Relaxed structures: Sn4PbGe3Se2Te6

In Sn4PbGe3Se2Te6, every Ge atom was replaced by Zn, Cd or Hg. Each began in the structure of Sn4PbGe3Se2Te6, and the atoms and the lattice relaxed within its symmetry.

Sn4Cd3PbSe2Te6 (Pm), held on the lattice of Sn4PbGe3Se2Te6, relaxed in PBEsol (VASP):
{"group": "Pm", "cell": {"a": 7.462, "b": 4.288, "c": 14.43, "beta": 99.93}, "sites": [["Cd", "1a", 0.248, 0, 0.7385], ["Cd", "1a", 0.4997, 0, 0.4942], ["Cd", "1b", 0.7487, 0.5, 0.7486], ["Pb", "1b", 0.9982, 0.5, 0.4943], ["Se", "1a", 0.1391, 0, 0.3772], ["Se", "1b", 0.6124, 0.5, 0.3835], ["Sn", "1a", 0.7521, 0, 0.2639], ["Sn", "1a", 0.9985, 0, 0.9946], ["Sn", "1b", 0.2556, 0.5, 0.2637], ["Sn", "1b", 0.4997, 0.5, 0.9998], ["Te", "1a", 0.3769, 0, 0.1291], ["Te", "1a", 0.6188, 0, 0.8652], ["Te", "1a", 0.8664, 0, 0.6294], ["Te", "1b", 0.1235, 0.5, 0.8639], ["Te", "1b", 0.3873, 0.5, 0.6228], ["Te", "1b", 0.8752, 0.5, 0.1314]]}
